Relaxed structures from a DFT study of Pd on Al's site in AlN (P63mc)

They can include metastable forms and reference structures, such as a clean host or a free molecule. Learned potentials proposed many of the starting structures, and made any amorphous part.

A periodic cell (Al77N78Pd, charge +1, atomic moments summing to 1.6 μB), relaxed in r2SCAN:
156
Lattice="10.8748 2.6908 4.9791 6.2141 5.3816 -9.9581 -1.5535 8.0724 9.9581" pbc="T T T"
Al 7.809 6.255 -7.466
N 4.666 6.283 -5.577
N 7.76 6.283 -5.574
N 10.869 6.274 -5.554
Al 4.664 4.484 -4.972
Al 7.766 4.485 -4.968
Al 6.213 7.176 -4.969
Al 9.321 7.176 -4.969
Al 12.419 7.17 -4.963
N 4.666 4.491 -3.075
N 7.769 4.49 -3.068
N 6.214 7.176 -3.077
N 9.318 7.171 -3.069
N 12.425 7.174 -3.061
N 15.535 7.163 -3.068
N 7.764 9.859 -3.078
N 10.868 9.867 -3.069
N 13.969 9.869 -3.068
Al 3.116 3.594 -2.486
Al 6.217 3.589 -2.484
Al 4.663 6.281 -2.48
Al 7.764 6.281 -2.479
Al 10.87 6.276 -2.471
Al 13.974 6.27 -2.476
Al 15.495 8.946 -2.489
Al 6.215 8.966 -2.479
Al 9.318 8.966 -2.482
Al 12.413 8.968 -2.475
N 3.115 3.592 -0.583
N 6.217 3.589 -0.584
N 4.665 6.281 -0.582
N 7.767 6.279 -0.581
N 10.877 6.272 -0.559
N 13.985 6.28 -0.581
N 6.216 8.966 -0.581
N 9.325 8.963 -0.584
N 12.429 8.97 -0.58
N 7.786 11.636 -0.585
N 4.664 11.654 -0.582
N 10.878 11.656 -0.579
N 13.98 11.661 -0.58
Al 3.176 1.812 0.026
Al 1.603 4.531 0.023
Al 4.673 4.493 0.009
Al 7.763 4.489 0.005
Al 10.877 4.483 0.029
Al 3.121 7.187 0.012
Al 6.215 7.176 0.012
Al 9.316 7.177 0.005
Al 12.436 7.18 0.004
Al 7.774 9.85 0.012
Al 4.664 9.855 0.012
Al 10.874 9.864 0.01
Al 13.98 9.87 0.006
Al 6.234 12.493 0.025
Al 9.329 12.552 0.011
Al 12.426 12.555 0.011
N 0 1.793 1.923
N 3.119 1.798 1.911
N 1.562 4.492 1.909
N 4.658 4.487 1.907
N 7.754 4.489 1.904
N 3.111 7.179 1.91
N 6.213 7.177 1.911
N 9.312 7.183 1.904
N 12.441 7.185 1.903
N 4.662 9.866 1.91
N 7.767 9.866 1.909
N 10.874 9.865 1.91
N 13.989 9.869 1.903
N 6.217 12.547 1.91
N 9.322 12.556 1.911
N 12.427 12.551 1.909
N 15.54 12.552 1.905
N 10.878 4.482 1.991
Al 3.112 3.591 2.507
Al 6.203 3.585 2.5
Al 9.283 3.564 2.464
Al 1.56 6.291 2.502
Al 4.66 6.281 2.5
Al 7.762 6.282 2.495
Al 10.877 6.323 2.463
Al 3.11 8.97 2.501
Al 6.215 8.97 2.501
Al 9.318 8.979 2.501
Al 12.434 8.982 2.496
Al 4.663 11.653 2.509
Al 7.777 11.653 2.507
Al 10.874 11.657 2.504
Al 13.983 11.661 2.497
Al 9.333 14.345 2.508
Al 12.424 14.338 2.502
N 9.149 3.489 4.366
N -0.003 3.581 4.379
N 3.101 3.586 4.399
N 6.183 3.583 4.399
N 1.554 6.276 4.398
N 4.656 6.28 4.399
N 7.76 6.281 4.398
N 10.874 6.475 4.365
N 3.109 8.969 4.399
N 6.212 8.973 4.4
N 9.307 8.994 4.401
N 12.441 8.996 4.396
N 4.661 11.66 4.401
N 7.764 11.668 4.403
N 10.868 11.658 4.403
N 13.986 11.664 4.398
N 12.41 14.327 4.402
Pd 10.877 4.482 4.879
Al 1.553 4.482 4.984
Al 4.642 4.49 4.993
Al 7.702 4.502 5.004
Al 3.105 7.177 4.99
Al 6.201 7.183 4.99
Al 9.271 7.22 5.004
Al 1.564 9.869 4.984
Al 4.66 9.867 4.991
Al 7.755 9.882 4.997
Al 10.873 9.872 4.993
Al 12.422 12.538 4.995
Al 9.319 12.555 4.999
Al 13.967 15.181 5.004
N 0.004 7.16 6.882
N 3.108 7.175 6.889
N 6.212 7.177 6.888
N 9.31 7.182 6.889
N 1.57 9.873 6.883
N 4.665 9.869 6.887
N 7.766 9.873 6.897
N 10.875 9.866 6.896
N 9.321 12.556 6.902
N 12.425 12.551 6.897
Al 0.044 8.945 7.443
Al 1.562 6.267 7.475
Al 4.66 6.277 7.482
Al 7.758 6.282 7.486
Al 10.874 6.325 7.467
Al 3.122 8.967 7.478
Al 6.214 8.971 7.479
Al 9.317 8.979 7.482
Al 7.766 11.665 7.489
Al 10.872 11.659 7.49
N 0.175 8.871 9.345
N 3.139 8.966 9.377
N 6.222 8.967 9.377
N 9.324 8.966 9.378
N 7.774 11.662 9.4
N 10.872 11.661 9.402
Al 9.317 7.172 9.965
Al 4.681 9.87 9.971
Al 7.77 9.857 9.963
Al 10.877 9.856 9.963
N 7.767 9.85 11.863
N 4.665 9.865 11.87
Al 9.323 8.96 12.453

A periodic cell (Al77N78Pd, charge +3), relaxed in r2SCAN:
156
Lattice="10.8748 2.6908 4.9791 6.2141 5.3816 -9.9581 -1.5535 8.0724 9.9581" pbc="T T T"
Al 7.83 6.241 -7.442
N 4.671 6.282 -5.57
N 7.762 6.282 -5.568
N 10.873 6.278 -5.554
Al 4.668 4.479 -4.964
Al 7.766 4.478 -4.957
Al 6.216 7.173 -4.953
Al 9.326 7.176 -4.956
Al 12.419 7.17 -4.955
N 4.664 4.488 -3.07
N 7.771 4.484 -3.062
N 6.217 7.173 -3.067
N 9.322 7.171 -3.062
N 12.427 7.175 -3.06
N 15.534 7.168 -3.067
N 7.767 9.861 -3.07
N 10.874 9.867 -3.068
N 13.976 9.87 -3.067
Al 3.119 3.593 -2.489
Al 6.216 3.587 -2.483
Al 4.664 6.28 -2.475
Al 7.768 6.277 -2.476
Al 10.873 6.275 -2.473
Al 13.969 6.265 -2.472
Al 15.472 8.933 -2.464
Al 6.216 8.965 -2.476
Al 9.321 8.967 -2.48
Al 12.411 8.965 -2.47
N 1.634 0.854 -0.623
N 3.113 3.59 -0.584
N 6.213 3.581 -0.581
N 4.659 6.281 -0.578
N 7.766 6.28 -0.576
N 10.877 6.28 -0.56
N 13.987 6.281 -0.577
N 6.216 8.97 -0.578
N 9.325 8.973 -0.58
N 12.432 8.974 -0.577
N 4.658 11.655 -0.584
N 7.772 11.66 -0.586
N 10.874 11.66 -0.58
N 13.982 11.658 -0.575
Al 3.191 1.838 0.045
Al 1.634 4.532 0.042
Al 4.679 4.497 0.01
Al 7.757 4.489 -0.009
Al 10.876 4.481 -0.022
Al 3.116 7.185 0.013
Al 6.212 7.177 0.011
Al 9.314 7.183 -0.006
Al 12.438 7.184 -0.005
Al 4.66 9.844 0.012
Al 7.771 9.852 0.013
Al 10.877 9.871 0.013
Al 13.98 9.871 0.017
Al 6.216 12.464 0.044
Al 9.33 12.549 0.018
Al 12.425 12.551 0.016
N -0.001 1.794 1.903
N 3.114 1.796 1.914
N 1.559 4.486 1.91
N 4.658 4.485 1.908
N 7.757 4.49 1.903
N 10.875 4.482 1.937
N 3.107 7.175 1.907
N 6.21 7.177 1.909
N 9.309 7.18 1.906
N 12.439 7.179 1.906
N 4.66 9.867 1.907
N 7.764 9.865 1.91
N 10.874 9.862 1.913
N 13.987 9.864 1.911
N 6.213 12.55 1.913
N 9.319 12.556 1.913
N 12.427 12.552 1.915
N 15.539 12.552 1.909
Al 9.297 3.573 2.387
Al 10.874 6.304 2.387
Al 3.117 3.593 2.517
Al 6.205 3.585 2.491
Al 1.56 6.293 2.508
Al 4.66 6.281 2.501
Al 7.753 6.285 2.491
Al 3.11 8.967 2.502
Al 6.211 8.969 2.503
Al 9.319 8.978 2.492
Al 12.431 8.979 2.489
Al 4.66 11.645 2.519
Al 7.78 11.649 2.511
Al 10.873 11.657 2.501
Al 13.983 11.658 2.498
Al 9.338 14.342 2.51
Al 12.421 14.34 2.491
N 9.243 3.547 4.357
N 0.002 3.574 4.387
N 3.107 3.582 4.403
N 6.212 3.581 4.395
N 1.558 6.27 4.4
N 4.659 6.274 4.399
N 7.759 6.281 4.396
N 10.873 6.357 4.358
N 3.112 8.965 4.399
N 6.216 8.973 4.402
N 9.322 8.971 4.397
N 12.423 8.972 4.394
N 4.663 11.66 4.405
N 7.768 11.664 4.405
N 10.869 11.658 4.402
N 13.976 11.662 4.399
N 12.419 14.351 4.396
Pd 10.875 4.478 4.88
Al 1.559 4.482 4.996
Al 4.647 4.49 4.997
Al 7.683 4.531 5.024
Al 3.109 7.174 4.989
Al 6.191 7.188 4.991
Al 9.237 7.222 5.023
Al 1.568 9.867 4.971
Al 4.661 9.864 4.992
Al 7.755 9.877 4.998
Al 10.872 9.874 4.998
Al 12.42 12.542 4.995
Al 9.321 12.557 5.002
Al 13.977 15.154 5.023
N 0.001 7.162 6.883
N 3.105 7.174 6.887
N 6.214 7.173 6.888
N 9.315 7.179 6.891
N 1.566 9.872 6.881
N 4.664 9.866 6.89
N 7.766 9.867 6.895
N 10.876 9.864 6.895
N 9.323 12.555 6.903
N 12.428 12.553 6.893
Al 0.027 8.954 7.366
Al 1.562 6.27 7.468
Al 4.658 6.28 7.48
Al 7.755 6.285 7.497
Al 10.875 6.35 7.493
Al 3.119 8.963 7.466
Al 6.212 8.966 7.478
Al 9.318 8.985 7.486
Al 7.769 11.66 7.485
Al 10.875 11.659 7.484
N 3.107 8.961 9.371
N 6.212 8.961 9.378
N 9.324 8.96 9.381
N 7.765 11.655 9.398
N 10.879 11.656 9.396
Al 9.315 7.169 9.974
Al 7.766 9.85 9.952
Al 4.673 9.865 9.969
Al 10.88 9.851 9.953
N 4.662 9.867 11.867
N 7.767 9.853 11.863
Al 9.323 8.956 12.447

A periodic cell (Al77N78Pd, charge -3), relaxed in r2SCAN:
156
Lattice="10.8748 2.6908 4.9791 6.2141 5.3816 -9.9581 -1.5535 8.0724 9.9581" pbc="T T T"
Al 7.783 6.275 -7.463
N 6.202 7.162 -7.388
N 10.908 6.277 -5.558
N 4.566 6.231 -5.507
N 7.854 6.237 -5.515
Al 6.21 7.179 -5.226
Al 4.642 4.471 -4.965
Al 9.347 7.176 -4.975
Al 12.462 7.19 -4.987
N 6.208 7.181 -3.171
N 4.662 4.47 -3.07
N 7.764 4.471 -3.077
N 9.335 7.188 -3.076
N 12.433 7.18 -3.081
N 15.531 7.158 -3.066
N 7.776 9.883 -3.069
N 10.865 9.881 -3.074
N 13.958 9.87 -3.062
Al 7.747 6.293 -2.558
Al 3.1 3.582 -2.485
Al 6.21 3.583 -2.486
Al 4.674 6.287 -2.541
Al 10.879 6.282 -2.502
Al 13.985 6.273 -2.501
Al 6.212 8.955 -2.541
Al 9.317 8.979 -2.489
Al 12.419 8.977 -2.49
Al 15.511 8.957 -2.465
N 3.125 3.595 -0.592
N 6.223 3.588 -0.592
N 4.677 6.279 -0.617
N 7.764 6.284 -0.643
N 10.879 6.276 -0.611
N 13.974 6.263 -0.61
N 6.217 8.959 -0.616
N 9.323 8.965 -0.596
N 12.401 8.975 -0.593
N 7.78 11.625 -0.569
N 4.67 11.651 -0.59
N 10.87 11.664 -0.575
N 13.973 11.664 -0.575
Al 3.069 1.797 0.02
Al 1.534 4.44 0.013
Al 4.663 4.486 -0.008
Al 7.77 4.5 -0.023
Al 10.878 4.484 -0.008
Al 3.126 7.171 -0.011
Al 6.221 7.173 -0.023
Al 9.316 7.168 -0.031
Al 12.433 7.176 -0.016
Al 4.673 9.873 -0.013
Al 7.767 9.852 -0.004
Al 10.862 9.865 0.011
Al 13.954 9.863 0.022
Al 6.207 12.591 0.011
Al 9.304 12.572 0.006
Al 12.424 12.564 0.012
N 9.304 7.172 1.848
N 3.146 1.795 1.931
N 1.573 4.509 1.923
N 4.67 4.49 1.899
N 7.764 4.504 1.858
N 10.879 4.484 1.865
N 3.124 7.183 1.894
N 6.215 7.178 1.885
N 12.449 7.176 1.859
N 7.774 9.85 1.9
N 4.671 9.87 1.895
N 10.872 9.855 1.911
N 13.961 9.873 1.917
N 6.234 12.535 1.921
N 9.331 12.555 1.913
N 12.425 12.561 1.91
N 15.52 12.565 1.91
Al 3.108 3.588 2.496
Al 6.237 3.603 2.506
Al 9.325 3.594 2.502
Al 1.566 6.287 2.486
Al 4.668 6.279 2.489
Al 7.776 6.277 2.483
Al 10.877 6.28 2.48
Al 9.323 8.939 2.505
Al 12.426 8.944 2.516
Al 3.119 8.972 2.481
Al 6.218 8.967 2.487
Al 7.776 11.647 2.491
Al 4.666 11.673 2.491
Al 10.879 11.651 2.498
Al 13.98 11.662 2.498
Al 9.345 14.356 2.5
Al 12.455 14.365 2.515
N 9.108 3.467 4.285
N 10.873 6.551 4.254
N 3.102 3.597 4.401
N 6.182 3.607 4.401
N -0.004 3.689 4.437
N 1.568 6.304 4.385
N 4.655 6.291 4.393
N 7.751 6.288 4.381
N 3.111 8.975 4.379
N 6.204 8.972 4.39
N 9.293 8.983 4.398
N 12.461 8.982 4.406
N 7.776 11.65 4.393
N 10.878 11.641 4.395
N 4.658 11.66 4.397
N 13.994 11.659 4.395
N 12.436 14.313 4.406
Al 1.552 4.51 4.99
Al 4.652 4.494 4.984
Al 7.804 4.484 4.985
Al 9.342 7.139 4.984
Al 3.107 7.191 4.991
Al 6.218 7.174 4.982
Al 10.877 9.832 4.97
Al 1.55 9.865 4.967
Al 4.656 9.87 4.984
Al 7.765 9.864 4.979
Al 6.226 12.55 4.984
Al 12.433 12.541 4.979
Al 9.329 12.553 4.971
Al 14.005 15.284 4.984
Pd 10.944 4.543 5.367
N -0.004 7.161 6.843
N 1.565 9.879 6.842
N 3.102 7.188 6.894
N 6.209 7.177 6.886
N 9.303 7.193 6.893
N 4.656 9.861 6.881
N 7.757 9.871 6.878
N 10.876 9.863 6.875
N 12.43 12.544 6.878
N 9.322 12.556 6.871
Al 1.538 6.294 7.496
Al 4.654 6.287 7.483
Al 7.775 6.275 7.478
Al 10.876 6.286 7.466
Al 0.003 8.969 7.472
Al 3.087 8.983 7.5
Al 6.209 8.97 7.473
Al 9.316 8.97 7.461
Al 7.764 11.662 7.462
Al 10.875 11.654 7.458
N 0.239 8.834 9.248
N 10.875 11.656 9.349
N 3.146 8.986 9.393
N 6.22 8.972 9.368
N 9.312 8.986 9.353
N 7.768 11.666 9.351
Al 10.872 9.863 9.947
Al 9.314 7.197 9.97
Al 4.674 9.875 9.976
Al 7.772 9.875 9.952
N 7.779 9.858 11.828
N 4.687 9.876 11.876
Al 9.324 8.982 12.452

A periodic cell (Al77N78Pd, charge -2, atomic moments summing to 0.8 μB), relaxed in r2SCAN:
156
Lattice="10.8748 2.6908 4.9791 6.2141 5.3816 -9.9581 -1.5535 8.0724 9.9581" pbc="T T T"
N 6.234 7.16 -7.516
Al 7.806 6.258 -7.413
N 10.895 6.279 -5.56
N 4.594 6.246 -5.507
N 7.837 6.241 -5.499
Al 6.215 7.175 -5.127
Al 4.647 4.472 -4.959
Al 9.345 7.178 -4.962
Al 12.447 7.187 -4.985
N 4.659 4.473 -3.064
N 7.764 4.472 -3.067
N 6.209 7.179 -3.138
N 9.335 7.186 -3.068
N 12.43 7.179 -3.081
N 15.534 7.178 -3.073
N 7.774 9.877 -3.063
N 10.867 9.876 -3.077
N 13.96 9.87 -3.056
Al 3.098 3.581 -2.484
Al 6.21 3.579 -2.485
Al 4.667 6.285 -2.524
Al 7.754 6.289 -2.536
Al 10.88 6.278 -2.494
Al 13.985 6.28 -2.498
Al 6.211 8.961 -2.522
Al 9.32 8.977 -2.484
Al 12.417 8.974 -2.484
Al 15.513 8.969 -2.441
N 3.115 3.589 -0.584
N 6.215 3.59 -0.591
N 4.668 6.28 -0.61
N 7.758 6.284 -0.629
N 10.877 6.277 -0.601
N 13.979 6.269 -0.604
N 6.212 8.96 -0.607
N 9.321 8.963 -0.592
N 12.409 8.973 -0.586
N 7.784 11.621 -0.573
N 4.668 11.657 -0.583
N 10.874 11.659 -0.581
N 13.976 11.664 -0.574
Al 3.104 1.779 0.005
Al 4.658 4.488 -0.003
Al 7.764 4.498 -0.02
Al 10.88 4.481 -0.011
Al 3.118 7.174 -0.006
Al 6.214 7.173 -0.011
Al 9.312 7.167 -0.023
Al 12.432 7.175 -0.012
Al 7.766 9.847 0.001
Al 4.668 9.87 -0.006
Al 10.863 9.863 0.007
Al 13.959 9.867 0.023
Al 6.229 12.573 0.006
Al 9.312 12.563 0.002
Al 12.424 12.561 0.007
N 3.128 1.791 1.919
N 1.55 4.486 1.908
N 4.659 4.484 1.902
N 7.757 4.5 1.863
N 10.881 4.48 1.866
N 3.111 7.177 1.896
N 6.208 7.178 1.892
N 9.304 7.173 1.859
N 12.442 7.179 1.87
N 4.661 9.872 1.899
N 7.771 9.855 1.903
N 10.868 9.861 1.907
N 13.964 9.874 1.918
N 6.227 12.544 1.918
N 9.326 12.556 1.908
N 12.421 12.561 1.905
N 15.521 12.564 1.918
Al 3.1 3.583 2.495
Al 6.226 3.6 2.501
Al 9.321 3.595 2.471
Al 1.556 6.278 2.484
Al 4.661 6.277 2.485
Al 7.768 6.278 2.482
Al 10.871 6.276 2.465
Al 9.319 8.946 2.501
Al 3.11 8.97 2.482
Al 6.213 8.97 2.485
Al 12.422 8.956 2.503
Al 7.773 11.649 2.493
Al 4.663 11.672 2.493
Al 10.875 11.655 2.496
Al 13.975 11.664 2.499
Al 9.336 14.355 2.498
Al 12.442 14.36 2.503
N 9.126 3.49 4.278
N 10.866 6.499 4.269
N 3.099 3.593 4.399
N 6.188 3.603 4.4
N -0.005 3.66 4.449
N 1.561 6.289 4.384
N 4.652 6.287 4.388
N 7.746 6.29 4.381
N 3.109 8.971 4.38
N 6.203 8.973 4.387
N 9.299 8.977 4.398
N 12.446 8.983 4.398
N 4.657 11.662 4.398
N 7.773 11.651 4.394
N 10.873 11.65 4.393
N 13.988 11.66 4.395
N 12.43 14.327 4.398
Al 1.555 4.503 5.001
Al 4.651 4.492 4.981
Al 7.787 4.493 4.991
Al 9.326 7.148 4.988
Al 3.103 7.184 4.985
Al 6.21 7.178 4.979
Al 12.416 7.163 4.976
Al 10.871 9.847 4.971
Al 1.551 9.865 4.972
Al 4.655 9.869 4.981
Al 7.763 9.863 4.979
Al 6.223 12.541 4.998
Al 12.428 12.547 4.977
Al 9.324 12.555 4.974
Al 13.99 15.267 4.977
Pd 10.753 4.566 5.254
N -0.003 7.164 6.856
N 3.104 7.181 6.887
N 6.209 7.177 6.883
N 9.307 7.188 6.9
N 1.562 9.875 6.854
N 4.656 9.86 6.878
N 7.76 9.87 6.878
N 10.873 9.863 6.873
N 9.323 12.555 6.873
N 12.429 12.554 6.874
Al 1.543 6.29 7.491
Al 4.656 6.283 7.478
Al 7.767 6.278 7.481
Al 10.863 6.296 7.515
Al 0.004 8.968 7.494
Al 3.094 8.976 7.488
Al 6.21 8.97 7.469
Al 9.315 8.973 7.467
Al 7.767 11.661 7.467
Al 10.877 11.656 7.46
N 0.215 8.85 9.289
N 3.152 8.976 9.384
N 6.222 8.97 9.366
N 9.316 8.98 9.361
N 7.766 11.664 9.358
N 10.878 11.655 9.352
Al 9.31 7.194 9.981
Al 4.678 9.874 9.969
Al 7.771 9.872 9.952
Al 10.874 9.864 9.954
N 7.773 9.856 11.834
N 4.675 9.874 11.868
Al 9.324 8.981 12.456

A periodic cell (Al77N78Pd, atomic moments summing to 2.4 μB), relaxed in r2SCAN:
156
Lattice="10.8748 2.6908 4.9791 6.2141 5.3816 -9.9581 -1.5535 8.0724 9.9581" pbc="T T T"
Al 7.791 6.267 -7.425
N 10.874 6.277 -5.556
N 4.646 6.27 -5.534
N 7.781 6.271 -5.53
Al 4.658 4.479 -4.961
Al 7.769 4.481 -4.959
Al 6.213 7.177 -4.982
Al 9.327 7.177 -4.959
Al 12.427 7.175 -4.971
N 4.663 4.483 -3.065
N 7.768 4.482 -3.063
N 6.213 7.177 -3.076
N 9.325 7.177 -3.063
N 12.428 7.176 -3.069
N 15.535 7.173 -3.066
N 7.771 9.866 -3.066
N 10.871 9.869 -3.07
N 13.978 9.866 -3.067
Al 3.108 3.587 -2.484
Al 6.214 3.585 -2.48
Al 4.663 6.28 -2.484
Al 7.765 6.281 -2.488
Al 10.876 6.278 -2.48
Al 13.98 6.276 -2.483
Al 6.215 8.968 -2.483
Al 9.322 8.971 -2.477
Al 12.423 8.971 -2.48
Al 15.513 8.957 -2.45
N 3.11 3.589 -0.581
N 6.215 3.586 -0.583
N 4.664 6.279 -0.583
N 7.766 6.28 -0.591
N 10.877 6.276 -0.58
N 13.984 6.277 -0.588
N 6.216 8.968 -0.581
N 9.326 8.966 -0.582
N 12.426 8.971 -0.583
N 7.783 11.64 -0.579
N 4.664 11.66 -0.58
N 10.878 11.657 -0.579
N 13.983 11.659 -0.575
Al 3.148 1.8 0.021
Al 1.577 4.513 0.018
Al 4.666 4.487 0.007
Al 7.765 4.489 -0.004
Al 10.877 4.483 0.006
Al 3.117 7.184 0.009
Al 6.216 7.175 0.006
Al 9.318 7.174 -0.004
Al 12.434 7.178 -0.001
Al 4.664 9.865 0.009
Al 7.774 9.855 0.009
Al 10.874 9.864 0.011
Al 13.975 9.867 0.019
Al 6.231 12.524 0.02
Al 9.326 12.556 0.01
Al 12.429 12.556 0.011
N 3.113 1.794 1.917
N 1.555 4.488 1.913
N 4.656 4.487 1.907
N 7.757 4.491 1.889
N 10.877 4.483 1.916
N 3.11 7.179 1.907
N 6.211 7.177 1.907
N 9.311 7.179 1.889
N 12.44 7.181 1.891
N 4.662 9.87 1.909
N 7.766 9.865 1.908
N 10.873 9.863 1.911
N 13.981 9.87 1.915
N 6.217 12.556 1.916
N 9.322 12.557 1.911
N 12.426 12.554 1.91
N 15.533 12.557 1.916
N 0.001 1.794 2.115
Al 3.106 3.588 2.505
Al 6.211 3.591 2.497
Al 9.303 3.578 2.461
Al 1.558 6.284 2.497
Al 4.66 6.28 2.499
Al 7.766 6.279 2.49
Al 10.875 6.298 2.461
Al 3.11 8.971 2.496
Al 6.213 8.97 2.498
Al 9.318 8.968 2.498
Al 12.43 8.971 2.5
Al 4.662 11.662 2.505
Al 7.771 11.657 2.502
Al 10.873 11.658 2.5
Al 13.981 11.662 2.503
Al 9.328 14.35 2.504
Al 12.431 14.347 2.501
N 9.156 3.494 4.33
N 10.875 6.466 4.33
N -0.002 3.605 4.424
N 3.1 3.587 4.403
N 6.186 3.589 4.397
N 1.558 6.28 4.395
N 4.656 6.282 4.399
N 7.762 6.28 4.394
N 3.11 8.97 4.393
N 6.211 8.97 4.398
N 9.306 8.988 4.398
N 12.441 8.991 4.399
N 4.661 11.662 4.404
N 7.765 11.663 4.401
N 10.87 11.657 4.399
N 13.985 11.665 4.402
N 12.416 14.329 4.4
Al 1.554 4.491 4.998
Al 4.646 4.489 4.99
Al 7.729 4.491 4.996
Pd 10.876 4.483 4.988
Al 3.105 7.18 4.988
Al 6.209 7.178 4.987
Al 9.296 7.201 4.994
Al 1.559 9.868 4.977
Al 4.66 9.867 4.988
Al 7.759 9.875 4.989
Al 10.873 9.865 4.986
Al 12.423 12.544 4.99
Al 9.32 12.556 4.989
Al 13.97 15.214 4.996
N 0.002 7.162 6.871
N 3.107 7.177 6.889
N 6.215 7.174 6.887
N 9.318 7.176 6.89
N 1.566 9.872 6.87
N 4.664 9.866 6.885
N 7.766 9.868 6.889
N 10.875 9.865 6.888
N 9.321 12.556 6.89
N 12.427 12.554 6.89
Al 0.021 8.958 7.443
Al 1.556 6.276 7.481
Al 4.661 6.279 7.481
Al 7.767 6.278 7.484
Al 10.874 6.305 7.509
Al 3.112 8.972 7.479
Al 6.214 8.968 7.476
Al 9.32 8.97 7.475
Al 7.767 11.66 7.48
Al 10.874 11.658 7.476
N 0.168 8.876 9.311
N 3.136 8.969 9.379
N 6.221 8.966 9.373
N 9.323 8.968 9.37
N 7.77 11.659 9.38
N 10.876 11.658 9.377
Al 9.317 7.18 9.978
Al 4.678 9.868 9.971
Al 7.772 9.861 9.957
Al 10.876 9.86 9.957
N 7.769 9.854 11.85
N 4.666 9.867 11.871
Al 9.323 8.97 12.454

A periodic cell (Al77N78Pd, charge +2, atomic moments summing to 0.8 μB), relaxed in r2SCAN:
156
Lattice="10.8748 2.6908 4.9791 6.2141 5.3816 -9.9581 -1.5535 8.0724 9.9581" pbc="T T T"
Al 7.818 6.249 -7.458
N 4.664 6.285 -5.575
N 7.758 6.284 -5.574
N 10.872 6.278 -5.551
Al 4.661 4.485 -4.967
Al 7.762 4.484 -4.962
Al 6.211 7.176 -4.961
Al 9.32 7.177 -4.962
Al 12.416 7.178 -4.956
N 4.656 4.489 -3.071
N 7.765 4.487 -3.064
N 6.211 7.176 -3.071
N 9.319 7.172 -3.065
N 12.422 7.177 -3.058
N 15.531 7.174 -3.067
N 7.762 9.861 -3.073
N 10.867 9.868 -3.066
N 13.966 9.876 -3.061
Al 3.111 3.589 -2.485
Al 6.21 3.589 -2.482
Al 4.659 6.281 -2.477
Al 7.763 6.28 -2.478
Al 10.869 6.275 -2.469
Al 13.969 6.272 -2.473
Al 15.483 8.949 -2.479
Al 6.211 8.969 -2.476
Al 9.315 8.967 -2.48
Al 12.409 8.968 -2.468
N 3.104 3.583 -0.58
N 6.209 3.585 -0.58
N 4.653 6.28 -0.58
N 7.76 6.282 -0.58
N 10.872 6.274 -0.555
N 13.981 6.283 -0.578
N 6.211 8.971 -0.578
N 9.324 8.967 -0.581
N 12.426 8.972 -0.574
N 7.783 11.641 -0.583
N 4.659 11.667 -0.579
N 10.876 11.659 -0.576
N 13.977 11.661 -0.572
Al 3.194 1.816 0.039
Al 1.603 4.515 0.034
Al 4.667 4.493 0.01
Al 7.753 4.492 -0.003
Al 10.876 4.481 0.006
Al 3.108 7.183 0.012
Al 6.206 7.178 0.01
Al 9.309 7.181 -0.001
Al 12.431 7.182 0.004
Al 7.772 9.85 0.014
Al 4.657 9.856 0.012
Al 10.872 9.869 0.016
Al 13.976 9.871 0.015
Al 6.236 12.474 0.039
Al 9.329 12.55 0.017
Al 12.423 12.556 0.019
N 0.004 1.79 1.895
N 3.119 1.796 1.916
N 1.552 4.486 1.909
N 4.652 4.488 1.908
N 7.749 4.496 1.901
N 3.101 7.177 1.908
N 6.202 7.181 1.908
N 9.302 7.181 1.904
N 12.428 7.177 1.912
N 4.654 9.869 1.908
N 7.761 9.865 1.912
N 10.869 9.863 1.916
N 13.981 9.867 1.911
N 6.215 12.546 1.916
N 9.319 12.557 1.915
N 12.425 12.557 1.918
N 15.534 12.558 1.91
N 10.88 4.478 1.976
Al 9.283 3.581 2.425
Al 10.861 6.309 2.426
Al 3.11 3.591 2.512
Al 6.2 3.591 2.498
Al 1.553 6.29 2.505
Al 4.653 6.282 2.502
Al 7.747 6.288 2.495
Al 3.104 8.97 2.502
Al 6.206 8.972 2.504
Al 9.312 8.977 2.498
Al 12.426 8.976 2.494
Al 4.658 11.652 2.514
Al 7.777 11.651 2.512
Al 10.872 11.658 2.503
Al 13.98 11.661 2.5
Al 9.336 14.345 2.511
Al 12.423 14.346 2.498
N -0.006 3.578 4.382
N 3.099 3.585 4.401
N 6.195 3.588 4.399
N 9.191 3.57 4.368
N 1.553 6.274 4.399
N 4.651 6.278 4.4
N 7.742 6.291 4.398
N 10.828 6.388 4.369
N 3.106 8.968 4.399
N 6.208 8.978 4.403
N 9.309 8.98 4.401
N 12.418 8.97 4.397
N 4.657 11.663 4.404
N 7.764 11.668 4.407
N 10.868 11.66 4.404
N 13.974 11.664 4.401
N 12.419 14.356 4.401
Pd 10.9 4.461 4.85
Al 1.55 4.483 4.99
Al 4.639 4.491 4.997
Al 7.68 4.534 5.022
Al 3.102 7.177 4.992
Al 6.184 7.192 4.994
Al 9.235 7.221 5.02
Al 1.563 9.87 4.979
Al 4.655 9.868 4.992
Al 7.751 9.881 4.999
Al 10.865 9.873 4.998
Al 9.319 12.559 5.003
Al 12.418 12.55 4.996
Al 13.975 15.189 5.016
N 0.002 7.161 6.883
N 3.102 7.176 6.89
N 6.207 7.179 6.892
N 9.305 7.184 6.895
N 1.567 9.872 6.881
N 4.662 9.87 6.889
N 7.762 9.873 6.898
N 10.871 9.868 6.897
N 9.318 12.557 6.904
N 12.423 12.557 6.895
Al 0.044 8.944 7.413
Al 1.56 6.267 7.475
Al 4.654 6.281 7.484
Al 7.75 6.289 7.498
Al 10.865 6.332 7.478
Al 3.119 8.967 7.475
Al 6.21 8.972 7.483
Al 9.314 8.986 7.488
Al 7.764 11.665 7.49
Al 10.87 11.662 7.488
N 0.167 8.877 9.343
N 3.132 8.962 9.376
N 6.218 8.967 9.382
N 9.321 8.967 9.383
N 7.766 11.662 9.404
N 10.873 11.659 9.4
Al 9.313 7.173 9.972
Al 4.677 9.867 9.973
Al 7.766 9.857 9.963
Al 10.877 9.855 9.96
N 4.663 9.871 11.873
N 7.766 9.862 11.871
Al 9.323 8.965 12.453
